Monoclinic Li2MnFeO4 from first principles

The starting structure is that of LiMnO2 (Pmmn), with 1/2 of the Mn replaced by Fe in one ordered arrangement.

Structure relaxed by PBEsol in the program VASP. Relaxed separately: the machine-learned potential PET-OMat-S.

Computing times, on virtual CPUs of a shared server
Method | k-points | One run
PBEsol (VASP) | 6×6×4 | 4.1 min on 8 CPUs
PET-OMat-S | n/a | under 1 s on 1 CPU
One run is the wall time to compute the 16-atom cell from scratch, at fixed geometry with those k-points, plus any analysis of its bands, orbitals and charges, which differs between methods.

The relaxed crystal lies within 0.1 Å of the higher symmetry Pmm2. In a test of crystals so near a higher symmetry, about one in twenty had stopped over 1 meV per atom short of its minimum. PBEsol often misses the gap of magnetic compounds like this one. The formation energy's elemental references include antiferromagnetic fcc Mn. Bulk Li2MnFeO4 was computed with one antiparallel order, which can lower its symmetry. At its relaxed geometry under PBEsol, the parallel order ends about 100 meV per magnetic atom higher, and no other order was tried.

The crystal is monoclinic (P2). Its 16-atom cell in POSCAR format:
Li2MnFeO4
1.0
0 4.0788 2.8621
0 -4.1243 2.8621
5.9019 0 0
Li O Mn Fe
4 8 2 2
Direct
0.5 0 0.6054
0 0 0.3801
0 0.5 0.6054
0.5 0.5 0.3801
0.75 0.75 0.6395
0.75 0.25 0.9105
0.75 0.75 0.1169
0.75 0.25 0.3532
0.25 0.25 0.6395
0.25 0.75 0.9105
0.25 0.25 0.1169
0.25 0.75 0.3532
0.5 0 0.1417
0 0.5 0.1417
0 0 0.8528
0.5 0.5 0.8528

Li has 6 O at 2.06 to 2.30 Å; Mn has 6 O at 1.90 to 2.06 Å; Fe has 6 O at 1.91 to 2.12 Å.

Property | PBEsol | PET-OMat-S
Formation energy (eV/atom) | −1.758 | n/a
Volume per atom (Å³) | 8.66 | 9.46
Bulk modulus (GPa) | n/a | 112

It has no band gap in PBEsol.

At 0 K, PET-OMat-S finds no imaginary vibration in a supercell of 64 atoms.